Relaxed structures: Ti2HfCN2

Hydrostatic pressure was applied to Ti2HfCN2. The atoms and the lattice relaxed at each pressure.

Ti2HfCN2 (Immm), at 4 GPa, relaxed in PBE (VASP):
{"group": "Immm", "cell": {"a": 3.081, "b": 4.41, "c": 9.218}, "sites": [["C", "2b", 0, 0.5, 0.5], ["Hf", "2c", 0, 0, 0.5], ["N", "4j", 0, 0.5, 0.1706], ["Ti", "4i", 0, 0, 0.1634]]}

Ti2HfCN2 (Immm), at 8 GPa, relaxed in PBE (VASP):
{"group": "Immm", "cell": {"a": 3.066, "b": 4.388, "c": 9.176}, "sites": [["C", "2b", 0, 0.5, 0.5], ["Hf", "2c", 0, 0, 0.5], ["N", "4j", 0, 0.5, 0.1709], ["Ti", "4i", 0, 0, 0.1635]]}

Ti2HfCN2 (Immm), at 12 GPa, relaxed in PBE (VASP):
{"group": "Immm", "cell": {"a": 3.053, "b": 4.368, "c": 9.137}, "sites": [["C", "2b", 0, 0.5, 0.5], ["Hf", "2c", 0, 0, 0.5], ["N", "4j", 0, 0.5, 0.1712], ["Ti", "4i", 0, 0, 0.1637]]}

Ti2HfCN2 (Immm), at 16 GPa, relaxed in PBE (VASP):
{"group": "Immm", "cell": {"a": 3.04, "b": 4.348, "c": 9.1}, "sites": [["C", "2b", 0, 0.5, 0.5], ["Hf", "2c", 0, 0, 0.5], ["N", "4j", 0, 0.5, 0.1714], ["Ti", "4i", 0, 0, 0.1638]]}
